Relaxed structures: YTiO3

In YTiO3, one Y atom in 8 was replaced by Mg or Sc. All runs used one cell of 40 atoms, in which the atoms and the lattice relaxed.

YTiO3 (Pnma), spin-polarized, relaxed in r2SCAN+rVV10:
{"group": "Pnma", "cell": {"a": 5.7, "b": 7.571, "c": 5.289}, "sites": [["O", "4c", 0.0431, 0.25, 0.8773], ["O", "8d", 0.1926, 0.0571, 0.3103], ["Ti", "4a", 0, 0, 0], ["Y", "4c", 0.0755, 0.75, 0.5241]]}

Mg substituting for Y in YTiO3 (Pnma), 1 in 8, spin-polarized, relaxed in r2SCAN:
40
Lattice="-5.6297 0 5.3083 5.6127 0 5.29 -0.0085 7.6094 5.2992" pbc="T T T"
Ti 0.01 0.031 0.047
O -0.997 0.474 1.686
Ti -2.773 0.021 2.645
Ti 2.729 0.016 2.63
Mg 0.208 1.902 2.664
O -0.23 1.902 4.63
Ti 0.007 0.01 5.282
Y 3.201 1.902 5.33
Ti 0.007 3.795 5.282
Y -2.398 1.902 5.444
O 0.196 5.698 5.919
O -3.834 0.334 6.235
O -3.834 3.471 6.235
O 1.729 0.45 6.312
O 1.729 3.355 6.312
O -1.116 0.45 6.939
O -1.116 3.355 6.939
O 4.615 3.331 6.976
O -2.595 5.724 7.342
O 3.026 5.691 7.333
Y 0.414 1.902 7.843
Ti -2.9 3.789 7.939
Ti 2.84 3.784 7.935
Y -0.419 5.671 8.069
O -3.261 1.902 8.517
O 2.593 1.902 8.595
O 1.062 4.197 8.96
O -4.508 4.334 9.001
O 1.113 7.081 8.992
O -1.758 4.181 9.595
O 3.916 4.267 9.56
O -1.705 7.147 9.569
O 3.863 7.233 9.586
O -0.248 1.902 9.954
Y -3.235 5.734 10.489
Y 2.387 5.68 10.479
Ti -0.008 3.773 10.645
O 0.188 5.716 11.218
Y -0.427 5.743 13.368
O 1.053 7.217 14.259

Mg substituting for Y in YTiO3 (Pnma), 1 in 8, spin-polarized, relaxed in PBEsol:
40
Lattice="-5.5796 0 5.2721 5.5655 0 5.2568 -0.0071 7.583 5.2645" pbc="T T T"
Ti 0.009 0.027 0.044
O -1.025 0.47 1.677
Ti -2.744 0.023 2.625
Ti 2.714 0.012 2.621
Mg 0.188 1.896 2.649
O -0.234 1.896 4.623
Ti 0.006 0.01 5.254
Y 3.155 1.896 5.267
Ti 0.006 3.781 5.254
Y -2.394 1.896 5.407
O 0.199 5.686 5.864
O -3.813 0.321 6.173
O -3.813 3.471 6.173
O 1.692 0.443 6.269
O 1.692 3.348 6.269
O -1.123 0.442 6.902
O -1.123 3.35 6.902
O 4.54 3.321 6.934
O -2.565 5.701 7.312
O 3.008 5.673 7.305
Y 0.407 1.896 7.798
Ti -2.866 3.779 7.893
Ti 2.821 3.768 7.882
Y -0.397 5.647 8.011
O -3.258 1.896 8.425
O 2.57 1.896 8.526
O 1.084 4.177 8.889
O -4.448 4.325 8.949
O 1.125 7.05 8.941
O -1.712 4.164 9.545
O 3.91 4.253 9.497
O -1.663 7.121 9.505
O 3.86 7.211 9.538
O -0.252 1.896 9.901
Y -3.191 5.718 10.43
Y 2.381 5.657 10.422
Ti -0.005 3.765 10.573
O 0.192 5.688 11.128
Y -0.404 5.728 13.276
O 1.077 7.198 14.153

Mg substituting for Y in YTiO3 (Pnma), 1 in 8, spin-polarized, relaxed in r2SCAN+rVV10:
40
Lattice="-5.6155 0 5.2915 5.6027 0 5.2777 -0.0064 7.5881 5.2846" pbc="T T T"
Ti 0.009 0.032 0.046
O -0.992 0.471 1.687
Ti -2.765 0.022 2.636
Ti 2.725 0.016 2.624
Mg 0.218 1.897 2.653
O -0.223 1.897 4.616
Ti 0.009 0.011 5.268
Y 3.197 1.897 5.316
Ti 0.009 3.783 5.268
Y -2.389 1.897 5.426
O 0.194 5.683 5.9
O -3.825 0.334 6.216
O -3.825 3.46 6.216
O 1.729 0.446 6.292
O 1.729 3.348 6.292
O -1.113 0.447 6.923
O -1.113 3.347 6.923
O 4.611 3.323 6.965
O -2.589 5.707 7.324
O 3.02 5.676 7.317
Y 0.418 1.897 7.82
Ti -2.891 3.778 7.915
Ti 2.837 3.772 7.914
Y -0.416 5.656 8.048
O -3.252 1.897 8.489
O 2.59 1.897 8.573
O 1.063 4.184 8.932
O -4.493 4.321 8.972
O 1.116 7.061 8.965
O 3.909 4.251 9.539
O -1.7 7.131 9.546
O -1.749 4.169 9.569
O 3.86 7.213 9.562
O -0.243 1.897 9.925
Y -3.225 5.718 10.459
Y 2.384 5.664 10.452
Ti -0.004 3.762 10.615
O 0.187 5.699 11.185
Y -0.422 5.726 13.332
O 1.056 7.198 14.216

Sc substituting for Y in YTiO3 (Pnma), 1 in 8, spin-polarized, relaxed in r2SCAN:
40
Lattice="-5.6741 0 5.2724 5.6915 0 5.2906 0.0087 7.5794 5.2815" pbc="T T T"
Ti 0.008 0.024 0.028
O -1.017 0.485 1.702
Sc 0.416 1.895 2.48
Ti -2.819 0.007 2.642
Ti 2.821 0.018 2.647
O -0.229 1.895 4.477
Ti 0.013 0.02 5.25
Ti 0.013 3.77 5.25
Y -2.4 1.895 5.396
Y 3.273 1.895 5.393
O 0.245 5.688 5.925
O 1.764 0.433 6.284
O -3.95 0.462 6.301
O -3.95 3.327 6.301
O 1.764 3.356 6.284
O -1.096 0.461 6.89
O -1.096 3.329 6.89
O 4.675 3.304 6.992
O -2.575 5.69 7.277
O 3.108 5.679 7.286
Y 0.45 1.895 7.795
Ti -2.853 3.771 7.919
Ti 2.872 3.783 7.932
Y -0.405 5.667 8.053
O -3.198 1.895 8.57
O 2.61 1.895 8.568
O 1.108 4.199 8.935
O -4.552 4.28 8.934
O 1.131 7.089 8.943
O -1.736 4.191 9.568
O 3.947 4.231 9.577
O -1.736 7.138 9.567
O 3.947 7.178 9.577
O -0.241 1.895 9.904
Y -3.254 5.676 10.434
Y 2.429 5.693 10.443
Ti 0.025 3.765 10.591
O 0.254 5.681 11.207
Y -0.396 5.703 13.334
O 1.117 7.17 14.216

Sc substituting for Y in YTiO3 (Pnma), 1 in 8, spin-polarized, relaxed in PBEsol:
40
Lattice="-5.6161 0 5.231 5.6396 0 5.2558 0.0117 7.5503 5.2434" pbc="T T T"
Ti 0.008 0.026 0.032
O -1.047 0.476 1.686
Sc 0.414 1.888 2.438
Ti -2.789 0.008 2.618
Ti 2.8 0.026 2.63
O -0.232 1.888 4.434
Ti 0.023 0.03 5.217
Ti 0.023 3.745 5.217
Y -2.373 1.888 5.334
Y 3.231 1.888 5.347
O 0.248 5.664 5.866
O 1.72 0.428 6.242
O 1.72 3.347 6.242
O -3.935 0.462 6.253
O -3.935 3.313 6.253
O -1.112 0.454 6.849
O -1.112 3.321 6.849
O 4.592 3.299 6.942
O -2.542 5.665 7.244
O 3.086 5.66 7.256
Y 0.437 1.888 7.745
Ti -2.816 3.75 7.861
Ti 2.85 3.767 7.874
Y -0.383 5.643 7.99
O -3.179 1.888 8.498
O 2.579 1.888 8.494
O 1.133 4.179 8.873
O -4.467 4.276 8.868
O 1.161 7.05 8.881
O -1.686 4.176 9.507
O 3.943 4.21 9.512
O -1.685 7.115 9.5
O 3.942 7.149 9.519
O -0.252 1.888 9.833
Y -3.202 5.657 10.367
Y 2.426 5.668 10.38
Ti 0.032 3.749 10.518
O 0.26 5.661 11.11
Y -0.371 5.682 13.234
O 1.145 7.147 14.117

Sc substituting for Y in YTiO3 (Pnma), 1 in 8, spin-polarized, relaxed in r2SCAN+rVV10:
40
Lattice="-5.6652 0 5.256 5.6833 0 5.2749 0.009 7.5543 5.2654" pbc="T T T"
Ti 0.007 0.024 0.029
O -1.016 0.482 1.7
Sc 0.422 1.889 2.47
Ti -2.814 0.006 2.633
Ti 2.818 0.019 2.639
O -0.228 1.889 4.463
Ti 0.014 0.021 5.234
Ti 0.014 3.756 5.234
Y -2.395 1.889 5.38
Y 3.271 1.889 5.381
O 0.243 5.668 5.906
O 1.761 0.429 6.262
O -3.945 0.46 6.279
O -3.945 3.317 6.279
O 1.761 3.348 6.262
O -1.094 0.457 6.874
O -1.094 3.32 6.874
O 4.667 3.295 6.975
O -2.572 5.67 7.254
O 3.103 5.661 7.263
Y 0.451 1.889 7.77
Ti -2.847 3.758 7.895
Ti 2.869 3.771 7.908
Y -0.405 5.647 8.029
O -3.191 1.889 8.546
O 2.608 1.889 8.542
O 1.108 4.183 8.905
O -4.545 4.264 8.901
O 1.13 7.068 8.911
O -1.732 4.177 9.542
O -1.733 7.117 9.542
O 3.942 4.214 9.552
O 3.943 7.155 9.552
O -0.239 1.889 9.873
Y -3.251 5.659 10.4
Y 2.423 5.673 10.41
Ti 0.025 3.753 10.559
O 0.252 5.663 11.172
Y -0.396 5.685 13.295
O 1.117 7.148 14.17
